Crystal record: SrCr2V2O8 (P1)

The starting structure is that of BaNi2V2O8 (R-3), with Ni replaced by Cr, and Ba replaced by Sr.

Method
VASP relaxed the atoms and the lattice in PBE+U, with PBE PAW potentials (O, V_pv, Cr_pv, Sr_sv), a 520 eV cutoff, Gaussian smearing of 0.05 eV, U = 3.25 eV on V d, U = 3.7 eV on Cr d and 5×5×5 k-points along the computed cell's own vectors. r2SCAN was run once at that geometry, with no U, from the same starting spins. Its potential for Cr has the 3p shell in the core. The spins are collinear and spin–orbit coupling is left out, so no moment has an orbital part. An atom's moment is the part within a sphere round it, so the atoms' moments needn't add up to the cell's. In a test, such moments on V to Ni lay typically 0.2 to 0.4 μB from measured ordered moments. In a test, a search of spin orders like the one below ended with antiparallel spins for three in four known antiferromagnets, and with parallel ones for seven in eight ferromagnets.

Computing times, on virtual CPUs of a shared Intel Xeon server
Method | k-points | Work | Runs | Total CPU time
PBE+U (VASP) | 5×5×5 | 1 cell of 13 atoms, relaxed | 21 | 6.5 h
r2SCAN (VASP) | 5×5×5 | 1 cell of 13 atoms, fixed geometry | 1 | 44 min
A total includes any relaxation, mostly from another method's geometry, and further runs for band edges, spin states, other properties or references, whose cells and meshes can differ.

The PBE+U formation energy is against the pure elements, each relaxed by the same method but with no U on V or Cr. It includes the fitted corrections of Wang et al. (2021) that the Materials Project uses: −0.687 eV for each O, −1.700 eV for each V and −1.999 eV for each Cr. In a test on known compounds, such values lay typically 0.05 eV per atom from measured enthalpies, and over 0.18 in one case of ten. It doesn't show whether the crystal is stable against other compounds.

Results
Net spin moment of the 13-atom cell: PBE+U gives 8.00 μB, r2SCAN gives 7.99 μB
Formation energy: PBE+U gives −2.516 eV/atom
Volume: PBE+U gives 12.99 Å³ per atom

In PBE+U the state given has parallel spins, and a gap at the computed k-points. Its spins started with sizes of 3 μB on V and 4 μB on Cr. The crystal was first relaxed from a start with parallel spins, and two other patterns of signs were then tried at that geometry. The first state was taken further. The nearest other had antiparallel spins that cancel, and lay 118 meV per atom of Cr or V above it. An order that wasn't tried may lie lower. While the symmetry was kept, the lowest of these states had partly filled d levels and no gap. So it was relaxed again with no symmetry, which lets the d orbitals fill otherwise. That lowered it by 41 meV per atom, and gave the structure and values here. The orders weren't compared again. Any distortions of under 0.02 Å were then averaged out. The crystal started in the space group R-3 and ended in P1. That change may belong to this one state at 0 K, and need not be seen in a sample.

Structure
The crystal is triclinic, P1 (No. 1), with a = 5.099 Å, b = 5.133 Å, c = 7.968 Å, α = 71.7°, β = 89.9°, γ = 60.2°. These and the sites are of the conventional cell, and the computed one has 13 atoms.

Element | Site | Position | Spin moment in PBE+U (μB) | Spin moment in r2SCAN (μB)
O | 1a | 0.6319, 0.7521, 0.9622 | −0.05 | −0.05
O | 1a | 0.3375, 0.3464, 0.0425 | −0.05 | −0.05
O | 1a | 0.8877, 0.5479, 0.6542 | −0.04 | −0.03
O | 1a | 0.5529, 0.2422, 0.6479 | −0.05 | −0.04
O | 1a | 0.1914, 0.9131, 0.6559 | −0.04 | −0.04
O | 1a | 0.1095, 0.4484, 0.3502 | −0.05 | −0.04
O | 1a | 0.4350, 0.7572, 0.3456 | −0.04 | −0.03
O | 1a | 0.8031, 0.0869, 0.3490 | −0.04 | −0.03
V | 1a | 0.5754, 0.8425, 0.7357 | 1.03 | 0.99
V | 1a | 0.4243, 0.1445, 0.2686 | 1.03 | 1.00
Cr | 1a | 0.1681, 0.6551, 0.5094 | 3.02 | 3.00
Cr | 1a | 0.8301, 0.3311, 0.4935 | 3.02 | 3.01
Sr | 1a | 0.0333, 0.9369, 0.0092 | 0.00 | 0.00